Pb2In2O5 (P4/mmm)

This crystal was modelled from Ba2In2O5 (P4/mmm) by replacing Ba by Pb.

Structure relaxed by HSE06 in our DFT code. Also run on that structure: the hybrid DD-PBE0+SOC (our DFT code). Relaxed separately: r2SCAN (our DFT code) and the machine-learned potential MACE-MPA-0.

Computing times, on virtual CPUs of a shared AMD EPYC server
Method | k-points | One run
HSE06 (our DFT code) | 7×7×3 | 51 s on 2 CPUs
r2SCAN (our DFT code) | 7×7×3 | 27 s on 1 CPU
MS2 (GPAW) | 7×7×3 | not given
SCAN+rVV10 (VASP) | 7×7×3 | not given
DD-PBE0+SOC (our DFT code) | 4×4×2 | 3.6 min on 2 CPUs
MACE-MPA-0 | n/a | under 1 s on 1 CPU
One run is the wall time to compute the 9-atom cell from scratch, at fixed geometry with those k-points, plus any analysis of its bands, orbitals and charges, which differs between methods. One run of DD-PBE0+SOC (our DFT code) leaves out the run for its permittivity.

A machine-learned potential finds that this structure, once disturbed, distorts and gains at least 101 meV per atom. DD-PBE0 is a dielectric-dependent global hybrid on PBE, whose share of exact exchange is 1/ε∞. By the cell's electronic permittivity in r2SCAN, 1/ε∞ is 15.2%.

data_Pb2In2O5
_symmetry_space_group_name_H-M 'P4/mmm'
_symmetry_Int_Tables_number 123
_cell_length_a 4.132
_cell_length_b 4.132
_cell_length_c 8.178
_cell_angle_alpha 90
_cell_angle_beta 90
_cell_angle_gamma 90
loop_
_atom_site_label
_atom_site_fract_x
_atom_site_fract_y
_atom_site_fract_z
O1 0.5 0.5 0
O2 0 0.5 0.2938
In1 0.5 0.5 0.2515
Pb1 0 0 0
Pb2 0 0 0.5

Property | HSE06 | r2SCAN | DD-PBE0+SOC | MACE-MPA-0
Band gap (eV) | 1.92 | 1.40 | 1.61 | n/a
Formation energy (eV/atom) | −1.078 | −1.307 | n/a | −1.287
Volume per atom (Å³) | 15.52 | 15.53 | n/a | 16.12
Harmonic-mean electron mass (m_e) | n/a | 0.350 | n/a | n/a
Highest TO phonon at Γ (cm⁻¹) | 712 | 711 | n/a | 652

In HSE06 the gap is direct. Local-orbital AM05 in the program SIESTA disagrees on the band gap, giving 0.75 eV. LDA in the program VASP disagrees on the band gap, giving 0.83 eV.

At 0 K, HSE06 finds it unstable, with imaginary vibration at the zone centre (down to 164i cm⁻¹).